Hf3Zr3C4 (P3m1)

Hf3Zr3C4 was derived from Hf3Ti3C4 (P3m1; itself made from Ti3C2 by substitution) by replacing Ti by Zr.

Structure relaxed by r2SCAN in the program VASP. Relaxed separately: PBEsol (VASP) and the machine-learned potential MACE-MPA-0.

Computing times, on virtual CPUs of a shared server
Method | k-points | One run
r2SCAN (VASP) | 11×11×2 | not given
r2SCAN (GPAW) | 11×11×2 | 4 min on 6 CPUs
PBEsol (VASP) | 11×11×2 | not given
r2SCAN+rVV10 (VASP) | 11×11×2 | not given
MACE-MPA-0 | n/a | under 1 s on 1 CPU
One run is the wall time to compute the 10-atom cell from scratch, at fixed geometry with those k-points, plus any analysis of its bands, orbitals and charges, which differs between methods.

A machine-learned potential finds that this structure, once disturbed, distorts and gains at least 45 meV per atom. The density of states is a broadened average over interpolated bands, and can be 20% or more from the value at the Fermi level itself. The formation energy's elemental references include diamond-cubic C.

Formation energy (eV/atom): r2SCAN gives −0.892, PBEsol gives −0.790, MACE-MPA-0 gives −0.735
Volume per atom (Å³): r2SCAN gives 15.47, PBEsol gives 15.14, MACE-MPA-0 gives 15.58
Density of states at E_F (states/eV per atom): r2SCAN gives 0.21, PBEsol gives 0.21

It has no band gap in r2SCAN, and the states at the Fermi level are mainly Hf d and Zr d.

At 0 K, MACE-MPA-0 finds it unstable, with imaginary vibration at the zone centre (down to 33i cm⁻¹).

The crystal is trigonal, P3m1 (No. 156), with a = 3.295 Å, c = 16.454 Å. Its sites are C 1c (2/3, 1/3, 0.9141), 1b (1/3, 2/3, 0.4153), 1c (2/3, 1/3, 0.5892), 1b (1/3, 2/3, 0.0813); Zr 1c (2/3, 1/3, 0.3435), 1c (2/3, 1/3, 0.1543), 1a (0, 0, 0.5010); Hf 1b (1/3, 2/3, 0.8451), 1b (1/3, 2/3, 0.6572), 1a (0, 0, 0.9990).